Relaxed structures: LuCuSn

Biaxial strain was applied to LuCuSn in the (10-10) plane. Positive strain is tensile. The atoms and the rest of the lattice relaxed, so that the only stress is the imposed one.

LuCuSn (P63mc), relaxed in r2SCAN (VASP):
{"group": "P6_3mc", "cell": {"a": 4.464, "c": 7.125}, "sites": [["Cu", "2b", "1/3", "2/3", 0.3284], ["Lu", "2a", 0, 0, 0.4963], ["Sn", "2b", "1/3", "2/3", 0.7278]]}

LuCuSn (P63mc), relaxed in vdW-DF-C09 (SIESTA):
{"group": "P6_3mc", "cell": {"a": 4.444, "c": 6.98}, "sites": [["Cu", "2b", "1/3", "2/3", 0.3235], ["Lu", "2a", 0, 0, 0.4995], ["Sn", "2b", "1/3", "2/3", 0.7296]]}

LuCuSn (P63mc), -1.6% biaxial strain in the (10-10) plane, relaxed in r2SCAN (VASP):
{"group": "Cmc2_1", "cell": {"a": 4.392, "b": 7.811, "c": 7.011}, "sites": [["Cu", "4a", 0, 0.3355, 0.6731], ["Lu", "4a", 0, 0.0027, 0.5023], ["Sn", "4a", 0, 0.3325, 0.272]]}

LuCuSn (P63mc), -1.6% biaxial strain in the (10-10) plane, relaxed in PBEsol (GPAW):
{"group": "Cmc2_1", "cell": {"a": 4.361, "b": 7.76, "c": 6.889}, "sites": [["Cu", "4a", 0, 0.3359, 0.6766], ["Lu", "4a", 0, 0.003, 0.5006], ["Sn", "4a", 0, 0.3324, 0.2702]]}

LuCuSn (P63mc), -1.6% biaxial strain in the (10-10) plane, relaxed in vdW-DF-C09 (SIESTA):
{"group": "Cmc2_1", "cell": {"a": 4.373, "b": 7.786, "c": 6.869}, "sites": [["Cu", "4a", 0, 0.3364, 0.6779], ["Lu", "4a", 0, 0.0031, 0.4997], ["Sn", "4a", 0, 0.3323, 0.2698]]}

LuCuSn (P63mc), -0.8% biaxial strain in the (10-10) plane, relaxed in r2SCAN (VASP):
{"group": "Cmc2_1", "cell": {"a": 4.428, "b": 7.771, "c": 7.068}, "sites": [["Cu", "4a", 0, 0.3344, 0.6724], ["Lu", "4a", 0, 0.0015, 0.5029], ["Sn", "4a", 0, 0.333, 0.2721]]}

LuCuSn (P63mc), -0.8% biaxial strain in the (10-10) plane, relaxed in PBEsol (GPAW):
{"group": "Cmc2_1", "cell": {"a": 4.396, "b": 7.717, "c": 6.945}, "sites": [["Cu", "4a", 0, 0.3346, 0.6758], ["Lu", "4a", 0, 0.0015, 0.5011], ["Sn", "4a", 0, 0.3329, 0.2705]]}

LuCuSn (P63mc), -0.8% biaxial strain in the (10-10) plane, relaxed in vdW-DF-C09 (SIESTA):
{"group": "Cmc2_1", "cell": {"a": 4.408, "b": 7.741, "c": 6.924}, "sites": [["Cu", "4a", 0, 0.3348, 0.6771], ["Lu", "4a", 0, 0.0014, 0.5002], ["Sn", "4a", 0, 0.3328, 0.2701]]}

LuCuSn (P63mc), +0.8% biaxial strain in the (10-10) plane, relaxed in r2SCAN (VASP):
{"group": "Cmc2_1", "cell": {"a": 4.499, "b": 7.69, "c": 7.182}, "sites": [["Cu", "4a", 0, 0.3323, 0.8287], ["Lu", "4a", 0, 0.0016, 0.4963], ["Sn", "4a", 0, 0.3337, 0.2276]]}

LuCuSn (P63mc), +0.8% biaxial strain in the (10-10) plane, relaxed in PBEsol (GPAW):
{"group": "Cmc2_1", "cell": {"a": 4.467, "b": 7.636, "c": 7.057}, "sites": [["Cu", "4a", 0, 0.3321, 0.8257], ["Lu", "4a", 0, 0.0016, 0.498], ["Sn", "4a", 0, 0.3338, 0.2289]]}

LuCuSn (P63mc), +0.8% biaxial strain in the (10-10) plane, relaxed in vdW-DF-C09 (SIESTA):
{"group": "Cmc2_1", "cell": {"a": 4.48, "b": 7.656, "c": 7.036}, "sites": [["Cu", "4a", 0, 0.3318, 0.8244], ["Lu", "4a", 0, 0.0016, 0.499], ["Sn", "4a", 0, 0.3339, 0.2291]]}

LuCuSn (P63mc), +1.6% biaxial strain in the (10-10) plane, relaxed in r2SCAN (VASP):
{"group": "Cmc2_1", "cell": {"a": 4.535, "b": 7.653, "c": 7.239}, "sites": [["Cu", "4a", 0, 0.3314, 0.829], ["Lu", "4a", 0, 0.0029, 0.4962], ["Sn", "4a", 0, 0.334, 0.2274]]}

LuCuSn (P63mc), +1.6% biaxial strain in the (10-10) plane, relaxed in PBEsol (GPAW):
{"group": "Cmc2_1", "cell": {"a": 4.503, "b": 7.597, "c": 7.113}, "sites": [["Cu", "4a", 0, 0.3309, 0.6736], ["Lu", "4a", 0, 0.0031, 0.0024], ["Sn", "4a", 0, 0.3342, 0.2715]]}

LuCuSn (P63mc), +1.6% biaxial strain in the (10-10) plane, relaxed in vdW-DF-C09 (SIESTA):
{"group": "Cmc2_1", "cell": {"a": 4.515, "b": 7.615, "c": 7.092}, "sites": [["Cu", "4a", 0, 0.3304, 0.8251], ["Lu", "4a", 0, 0.0033, 0.4988], ["Sn", "4a", 0, 0.3343, 0.2286]]}

LuCuSn (P63mc), +1.6% biaxial strain in the (10-10) plane, other dimensions held, relaxed in r2SCAN (VASP):
{"group": "Cmc2_1", "cell": {"a": 4.535, "b": 7.731, "c": 7.239}, "sites": [["Cu", "4a", 0, 0.3322, 0.8296], ["Lu", "4a", 0, 0.0018, 0.4957], ["Sn", "4a", 0, 0.3337, 0.2273]]}

LuCuSn (P63mc), +1.6% biaxial strain in the (10-10) plane, other dimensions held, relaxed in PBEsol (GPAW):
{"group": "Cmc2_1", "cell": {"a": 4.503, "b": 7.676, "c": 7.113}, "sites": [["Cu", "4a", 0, 0.3319, 0.6732], ["Lu", "4a", 0, 0.0019, 0.0028], ["Sn", "4a", 0, 0.3338, 0.2715]]}

LuCuSn (P63mc), +1.6% biaxial strain in the (10-10) plane, other dimensions held, relaxed in vdW-DF-C09 (SIESTA):
{"group": "Cmc2_1", "cell": {"a": 4.515, "b": 7.697, "c": 7.092}, "sites": [["Cu", "4a", 0, 0.3318, 0.8253], ["Lu", "4a", 0, 0.0019, 0.4985], ["Sn", "4a", 0, 0.3338, 0.2287]]}
